Relaxed structures: CaCN2

In CaCN2, a fraction x of the Ca atoms was replaced by Mg. Every composition used one cell of 12 atoms with 3 of these sites, and the atoms and the lattice relaxed.

CaCN2 (C2/m), relaxed in PBEsol (VASP):
{"group": "C2/m", "cell": {"a": 6.343, "b": 3.662, "c": 5.363, "beta": 113.24}, "sites": [["C", "2d", 0, 0.5, 0.5], ["Ca", "2a", 0, 0, 0], ["N", "4i", 0.0835, 0.5, 0.7506]]}

CaCN2 (C2/m), relaxed in LDA (GPAW):
{"group": "C2/m", "cell": {"a": 6.226, "b": 3.595, "c": 5.319, "beta": 112.94}, "sites": [["C", "2d", 0, 0.5, 0.5], ["Ca", "2a", 0, 0, 0], ["N", "4i", 0.0836, 0.5, 0.7503]]}

Ca2MgC3N6 (C2/m), relaxed in LDA (GPAW):
{"group": "C2/m", "cell": {"a": 5.996, "b": 10.392, "c": 5.216, "beta": 112.68}, "sites": [["C", "2d", 0, 0.5, 0.5], ["C", "4h", 0, 0.1531, 0.5], ["Ca", "4g", 0, 0.3328, 0], ["Mg", "2a", 0, 0, 0], ["N", "4i", 0.1098, 0.5, 0.7528], ["N", "8j", 0.071, 0.1534, 0.7539]]}

CaMg2C3N6 (C2/m), relaxed in LDA (GPAW):
{"group": "C2/m", "cell": {"a": 5.764, "b": 9.996, "c": 5.111, "beta": 111.66}, "sites": [["C", "2c", 0, 0, 0.5], ["C", "4h", 0, 0.3203, 0.5], ["Ca", "2b", 0, 0.5, 0], ["Mg", "4g", 0, 0.1659, 0], ["N", "4i", 0.0597, 0, 0.756], ["N", "8j", 0.101, 0.3201, 0.7569]]}

MgCN2 (C2/m), relaxed in PBEsol (VASP):
{"group": "C2/m", "cell": {"a": 5.639, "b": 3.254, "c": 5.084, "beta": 111.87}, "sites": [["C", "2d", 0, 0.5, 0.5], ["Mg", "2a", 0, 0, 0], ["N", "4i", 0.0863, 0.5, 0.7609]]}
